Relaxed structures: ScFe4Ga

In ScFe4Ga, one Sc atom in 4 was replaced by Nb, Hf or W. All runs used one cell of 24 atoms, in which the atoms and the lattice relaxed.

Nb substituting for Sc in ScFe4Ga (F-43m), 1 in 4, spin-polarized, relaxed in r2SCAN:
{"group": "P-43m", "cell": {"a": 6.871}, "sites": [["Fe", "4e", 0.3727, 0.3727, 0.3727], ["Fe", "12i", 0.1231, 0.1231, 0.3728], ["Ga", "4e", 0.2504, 0.2504, 0.7496], ["Nb", "1a", 0, 0, 0], ["Sc", "3c", 0, 0.5, 0.5]]}

Nb substituting for Sc in ScFe4Ga (F-43m), 1 in 4, spin-polarized, relaxed in PBEsol:
{"group": "P-43m", "cell": {"a": 6.692}, "sites": [["Fe", "4e", 0.3752, 0.3752, 0.3752], ["Fe", "12i", 0.1224, 0.1224, 0.373], ["Ga", "4e", 0.2515, 0.2515, 0.7485], ["Nb", "1a", 0, 0, 0], ["Sc", "3c", 0, 0.5, 0.5]]}

Hf substituting for Sc in ScFe4Ga (F-43m), 1 in 4, spin-polarized, relaxed in r2SCAN:
{"group": "P-43m", "cell": {"a": 6.9}, "sites": [["Fe", "4e", 0.3736, 0.3736, 0.3736], ["Fe", "12i", 0.1244, 0.1244, 0.3738], ["Ga", "4e", 0.2512, 0.2512, 0.7488], ["Hf", "1a", 0, 0, 0], ["Sc", "3c", 0, 0.5, 0.5]]}

Hf substituting for Sc in ScFe4Ga (F-43m), 1 in 4, spin-polarized, relaxed in PBEsol:
{"group": "P-43m", "cell": {"a": 6.714}, "sites": [["Fe", "4e", 0.3757, 0.3757, 0.3757], ["Fe", "12i", 0.1235, 0.1235, 0.3752], ["Ga", "4e", 0.2523, 0.2523, 0.7477], ["Hf", "1a", 0, 0, 0], ["Sc", "3c", 0, 0.5, 0.5]]}

W substituting for Sc in ScFe4Ga (F-43m), 1 in 4, spin-polarized, relaxed in r2SCAN:
{"group": "P-43m", "cell": {"a": 6.849}, "sites": [["Fe", "4e", 0.3727, 0.3727, 0.3727], ["Fe", "12i", 0.1221, 0.1221, 0.3705], ["Ga", "4e", 0.2487, 0.2487, 0.7513], ["Sc", "3c", 0, 0.5, 0.5], ["W", "1a", 0, 0, 0]]}

W substituting for Sc in ScFe4Ga (F-43m), 1 in 4, spin-polarized, relaxed in PBEsol:
{"group": "P-43m", "cell": {"a": 6.673}, "sites": [["Fe", "4e", 0.3749, 0.3749, 0.3749], ["Fe", "12i", 0.1212, 0.1212, 0.3705], ["Ga", "4e", 0.2512, 0.2512, 0.7488], ["Sc", "3c", 0, 0.5, 0.5], ["W", "1a", 0, 0, 0]]}
